Relaxed structures: GaInO3

In GaInO3, every In atom was replaced by Sc or Lu. Each began in the structure of GaInO3, and the atoms and the lattice relaxed within its symmetry.

GaInO3 (R3m), unstable to distortion according to a learned potential, relaxed in r2SCAN (VASP):
{"group": "R3m", "cell": {"a": 3.337, "c": 18.945}, "sites": [["Ga", "3a", 0, 0, 0.8151], ["In", "3a", 0, 0, 0.3149], ["O", "3a", 0, 0, 0.1868], ["O", "3a", 0, 0, 0.4249], ["O", "3a", 0, 0, 0.9554]]}

GaInO3 (R3m), unstable to distortion according to a learned potential, relaxed in rev-vdW-DF2 (CP2K):
{"group": "R3m", "cell": {"a": 3.373, "c": 19.174}, "sites": [["Ga", "3a", 0, 0, 0.8156], ["In", "3a", 0, 0, 0.3159], ["O", "3a", 0, 0, 0.187], ["O", "3a", 0, 0, 0.4252], ["O", "3a", 0, 0, 0.9534]]}

GaScO3 (R3m), unstable to distortion according to a learned potential, relaxed in r2SCAN (VASP):
{"group": "R3m", "cell": {"a": 3.306, "c": 18.462}, "sites": [["Ga", "3a", 0, 0, 0.1922], ["O", "3a", 0, 0, 0.0298], ["O", "3a", 0, 0, 0.5777], ["O", "3a", 0, 0, 0.8108], ["Sc", "3a", 0, 0, 0.6925]]}

GaScO3 (R3m), unstable to distortion according to a learned potential, relaxed in rev-vdW-DF2 (CP2K):
{"group": "R3m", "cell": {"a": 3.325, "c": 18.529}, "sites": [["Ga", "3a", 0, 0, 0.193], ["O", "3a", 0, 0, 0.0284], ["O", "3a", 0, 0, 0.5784], ["O", "3a", 0, 0, 0.81], ["Sc", "3a", 0, 0, 0.6932]]}

GaLuO3 (R3m), unstable to distortion according to a learned potential, relaxed in r2SCAN (VASP):
{"group": "R3m", "cell": {"a": 3.412, "c": 18.994}, "sites": [["Ga", "3a", 0, 0, 0.8135], ["Lu", "3a", 0, 0, 0.3125], ["O", "3a", 0, 0, 0.1865], ["O", "3a", 0, 0, 0.4256], ["O", "3a", 0, 0, 0.9589]]}

GaLuO3 (R3m), unstable to distortion according to a learned potential, relaxed in rev-vdW-DF2 (CP2K):
{"group": "R3m", "cell": {"a": 3.436, "c": 19.041}, "sites": [["Ga", "3a", 0, 0, 0.1879], ["Lu", "3a", 0, 0, 0.6884], ["O", "3a", 0, 0, 0.0389], ["O", "3a", 0, 0, 0.5752], ["O", "3a", 0, 0, 0.8127]]}

GaLuO3 (R3m), held on the lattice of GaInO3, relaxed in r2SCAN (VASP):
{"group": "R3m", "cell": {"a": 3.337, "c": 18.945}, "sites": [["Ga", "3a", 0, 0, 0.8151], ["Lu", "3a", 0, 0, 0.3144], ["O", "3a", 0, 0, 0.1868], ["O", "3a", 0, 0, 0.4258], ["O", "3a", 0, 0, 0.9549]]}

GaLuO3 (R3m), held on the lattice of GaInO3, relaxed in PBEsol (VASP):
{"group": "R3m", "cell": {"a": 3.335, "c": 18.911}, "sites": [["Ga", "3a", 0, 0, 0.8147], ["Lu", "3a", 0, 0, 0.3143], ["O", "3a", 0, 0, 0.187], ["O", "3a", 0, 0, 0.4256], ["O", "3a", 0, 0, 0.9554]]}
